Crystal record: CaCuBi (P-62m)

The starting structure is a calculated one from the Open Quantum Materials Database.

Our DFT code relaxed the cell in r2SCAN, with our DFT code's soft PAW datasets, plane waves to 500 eV, Gaussian smearing of 0.1 eV. A copy was also relaxed with PBEsol (our DFT code) and the machine-learned potential PET-MAD-S 1.6.

Computing times, on virtual CPUs of a shared AMD EPYC server
Method | k-points | One run
r2SCAN (our DFT code) | 5×5×6 | 48 s on 1 CPU
r2SCAN (VASP) | 5×5×6 | not given
PBEsol (our DFT code) | 5×5×6 | 24 s on 1 CPU
r2SCAN+D3(BJ)-ATM (our DFT code) | 5×5×6 | 31 s on 1 CPU
HSE06 (our DFT code) | 5×5×6 | 71 s on 6 CPUs
PET-MAD-S 1.6 | n/a | under 1 s on 1 CPU
One run is the wall time to compute the 9-atom cell from scratch, at fixed geometry with those k-points, plus any analysis of its bands, orbitals and charges, which differs between methods.

The density of states is a broadened average over interpolated bands, and can be 20% or more from the value at the Fermi level itself.

{"space_group": "P-62m (No. 189)", "abc_angstrom": [7.314, 7.314, 4.588], "angles": [90, 90, 120], "sites": [["Ca", "3f", 0, 0.431, 0], ["Cu", "3g", 0, 0.7669, 0.5], ["Bi", "1a", 0, 0, 0], ["Bi", "2d", 0.3333, 0.6667, 0.5]]}

Property | Method and value
Formation energy (eV/atom) | r2SCAN gives −0.503, PBEsol gives −0.444, PET-MAD-S 1.6 gives −0.514
Volume per atom (Å³) | r2SCAN gives 23.62, PBEsol gives 22.78, PET-MAD-S 1.6 gives 23.57
Bulk modulus (GPa) | PBEsol gives 57, PET-MAD-S 1.6 gives 52
Density of states at E_F (states/eV per atom) | r2SCAN gives 0.02, PBEsol gives 0.08
Shear modulus (GPa) | PBEsol gives 31, PET-MAD-S 1.6 gives 27
Debye temperature from elasticity (K) | PBEsol gives 235, PET-MAD-S 1.6 gives 221
Highest phonon at Γ (cm⁻¹) | PBEsol gives 248, PET-MAD-S 1.6 gives 255

It has no band gap in r2SCAN.

A sample of this composition has been made, with a cell that fits P63/mmc (Eisenmann et al., 1974).

At 0 K, PBEsol finds no imaginary vibration at the zone centre.